Relaxed structures: PtCu3Zn4

One point defect at a time was put into PtCu3Zn4: Zn vacancy (site 1 of 2); Zn-on-Pt antisite; C interstitial. The perfect cell has 32 atoms. Its lattice was held, and the atoms relaxed.

PtCu3Zn4 (Pmma), relaxed in r2SCAN:
{"group": "Pmma", "cell": {"a": 8.581, "b": 5.491, "c": 4.409}, "sites": [["Cu", "2b", 0, 0.5, 0], ["Cu", "2e", 0.25, 0, 0.3858], ["Cu", "2f", 0.25, 0.5, 0.3797], ["Pt", "2a", 0, 0, 0], ["Zn", "4h", 0, 0.2564, 0.5], ["Zn", "4k", 0.25, 0.2564, 0.886]]}

PtCu3Zn4 (Pmma), relaxed in PBEsol:
{"group": "Pmma", "cell": {"a": 8.563, "b": 5.416, "c": 4.423}, "sites": [["Cu", "2b", 0, 0.5, 0], ["Cu", "2e", 0.25, 0, 0.3758], ["Cu", "2f", 0.25, 0.5, 0.3687], ["Pt", "2a", 0, 0, 0], ["Zn", "4h", 0, 0.2559, 0.5], ["Zn", "4k", 0.25, 0.256, 0.8756]]}

A neutral Zn vacancy (site 1 of 2) in PtCu3Zn4 (Pmma), 32-atom cell, relaxed in r2SCAN:
31
Lattice="0 5.4915 4.409 0 -5.4915 4.409 8.5811 0 0" pbc="T T T"
Cu 6.401 0.006 1.684
Zn 0 -1.417 2.205
Zn 4.291 -1.344 2.205
Zn 0 1.407 2.205
Cu 2.18 0.006 2.725
Cu 2.161 -2.748 2.758
Cu 2.164 2.744 2.752
Zn 6.433 -4.082 3.91
Zn 6.415 -1.407 3.89
Zn 6.397 1.401 3.851
Zn 6.414 4.074 3.881
Pt 4.289 -5.471 4.408
Cu 4.298 -2.767 4.437
Cu 0.011 -2.75 4.406
Pt 4.292 0.02 4.41
Pt 8.579 -0.013 4.404
Cu 4.284 2.724 4.381
Cu 8.57 2.742 4.412
Pt 0.002 5.479 4.414
Zn 2.167 -1.417 4.937
Zn 2.148 1.409 4.908
Zn 2.166 4.085 4.928
Zn 2.184 -4.091 4.967
Cu 6.417 -2.747 6.066
Cu 6.43 0.011 6.09
Cu 6.42 2.744 6.06
Zn 0 -1.408 6.614
Zn 4.291 -1.441 6.614
Zn 0 1.406 6.614
Zn 4.291 1.43 6.614
Cu 2.152 0.011 7.137

A neutral Zn vacancy (site 1 of 2) in PtCu3Zn4 (Pmma), 32-atom cell, relaxed in PBEsol:
31
Lattice="0 5.4162 4.4226 0 -5.4162 4.4226 8.5625 0 0" pbc="T T T"
Cu 6.396 0.006 1.642
Zn 0 -1.394 2.211
Zn 4.281 -1.3 2.211
Zn 0 1.385 2.211
Cu 2.157 -2.709 2.811
Cu 2.166 0.006 2.781
Cu 2.155 2.704 2.809
Zn 6.368 1.378 3.813
Zn 6.407 4.017 3.849
Zn 6.423 -4.027 3.876
Zn 6.4 -1.381 3.857
Cu 0.013 -2.714 4.419
Cu 4.291 -2.725 4.44
Pt 4.275 0.015 4.437
Pt 8.553 -0.01 4.42
Cu 4.272 2.691 4.405
Cu 8.55 2.703 4.427
Pt 0.01 5.406 4.426
Zn 2.194 -4.038 5.032
Zn 2.156 -1.399 4.996
Zn 2.14 1.389 4.969
Zn 2.163 4.035 4.988
Cu 6.407 -2.712 6.036
Cu 6.405 2.708 6.034
Cu 6.41 0.008 6.071
Zn 0 -1.387 6.634
Zn 4.281 -1.445 6.634
Zn 0 1.384 6.634
Zn 4.281 1.412 6.634
Cu 2.152 0.008 7.197
Pt 4.288 0.015 8.831

A neutral Zn-on-Pt antisite in PtCu3Zn4 (Pmma), 32-atom cell, relaxed in r2SCAN:
{"group": "C2/m", "cell": {"a": 8.818, "b": 10.983, "c": 8.581, "beta": 90.0}, "sites": [["Cu", "4g", 0, 0.2514, 0], ["Cu", "4h", 0, 0.2444, 0.5], ["Cu", "4i", 0.1907, 0, 0.7456], ["Cu", "4i", 0.1948, 0.5, 0.7518], ["Cu", "8j", 0.1902, 0.2491, 0.748], ["Pt", "2a", 0, 0, 0], ["Pt", "2b", 0, 0.5, 0], ["Pt", "2d", 0, 0.5, 0.5], ["Zn", "2c", 0, 0, 0.5], ["Zn", "8j", 0.0558, 0.3717, 0.2515], ["Zn", "8j", 0.0576, 0.1282, 0.2485], ["Zn", "8j", 0.2478, 0.3723, 0.5018], ["Zn", "8j", 0.2499, 0.1285, 0.9984]]}

A neutral Zn-on-Pt antisite in PtCu3Zn4 (Pmma), 32-atom cell, relaxed in PBEsol:
{"group": "C2/m", "cell": {"a": 8.845, "b": 10.832, "c": 8.563, "beta": 90.0}, "sites": [["Cu", "4g", 0, 0.2512, 0], ["Cu", "4h", 0, 0.2441, 0.5], ["Cu", "4i", 0.1859, 0, 0.7457], ["Cu", "4i", 0.1895, 0.5, 0.7518], ["Cu", "8j", 0.1847, 0.2491, 0.7482], ["Pt", "2a", 0, 0, 0], ["Pt", "2b", 0, 0.5, 0], ["Pt", "2d", 0, 0.5, 0.5], ["Zn", "2c", 0, 0, 0.5], ["Zn", "8j", 0.0611, 0.3718, 0.2515], ["Zn", "8j", 0.0631, 0.128, 0.2486], ["Zn", "8j", 0.2478, 0.3724, 0.5018], ["Zn", "8j", 0.2499, 0.3717, 0.0016]]}

A neutral C interstitial in PtCu3Zn4 (Pmma), 32-atom cell, relaxed in r2SCAN:
33
Lattice="0 5.4915 4.409 0 -5.4915 4.409 8.5811 0 0" pbc="T T T"
Cu 6.497 -0.053 1.689
Zn 8.573 1.355 2.108
Zn 0.059 -1.453 2.152
Zn 4.361 -1.429 2.213
Zn 4.321 1.329 2.219
Cu 2.188 -0.041 2.719
Cu 2.194 -2.784 2.766
Cu 2.214 2.543 2.753
C 1.199 4.049 3.391
Zn 6.482 -4.094 3.87
Zn 6.46 -1.435 3.907
Zn 6.453 1.362 3.889
Zn 6.449 4.032 3.877
Cu 0.032 -2.803 4.305
Pt 0.022 -0.016 4.301
Cu 0.027 2.689 4.325
Cu 4.313 -2.768 4.427
Pt 4.298 -0.057 4.444
Cu 4.378 2.685 4.417
Zn 2.194 -4.112 4.932
Zn 2.138 -1.449 4.909
Zn 2.18 1.333 4.96
Zn 2.326 4.035 5.063
Cu 6.368 -2.847 6.054
Cu 6.402 0.023 6.095
Cu 6.492 2.731 6.068
Zn 8.359 -1.462 6.386
Zn 0.017 1.379 6.518
Zn 4.31 -1.454 6.634
Zn 4.336 1.409 6.621
Cu 2.232 0.08 7.117
Pt 0.016 -0.022 8.753
Pt 4.392 -0.008 8.806

A neutral C interstitial in PtCu3Zn4 (Pmma), 32-atom cell, relaxed in PBEsol:
33
Lattice="0 5.4162 4.4226 0 -5.4162 4.4226 8.5625 0 0" pbc="T T T"
Cu 6.476 -0.046 1.644
Zn 8.561 1.333 2.137
Zn 0.056 -1.431 2.174
Zn 4.354 -1.408 2.212
Zn 4.315 1.314 2.212
Cu 2.188 -2.739 2.817
Cu 2.183 -0.051 2.767
Cu 2.215 2.505 2.8
C 1.194 3.992 3.445
Zn 6.464 -4.04 3.828
Zn 6.44 1.341 3.847
Zn 6.431 3.98 3.836
Zn 6.445 -1.413 3.86
Cu 0.03 -2.761 4.34
Pt 0.024 -0.022 4.335
Cu 4.304 -2.731 4.428
Pt 4.293 -0.05 4.443
Cu 0.022 2.65 4.36
Cu 4.362 2.653 4.421
Zn 2.188 -4.06 4.986
Zn 2.138 -1.428 4.972
Zn 2.174 1.315 5.012
Zn 2.314 3.982 5.117
Cu 6.366 -2.798 6.016
Cu 6.474 2.691 6.031
Cu 6.396 0.013 6.062
Zn 8.362 -1.439 6.432
Zn 4.297 -1.431 6.641
Zn 0.018 1.357 6.556
Zn 4.327 1.383 6.631
Cu 2.22 0.08 7.172
Pt 0.01 -0.02 8.799
Pt 4.375 -0.012 8.824
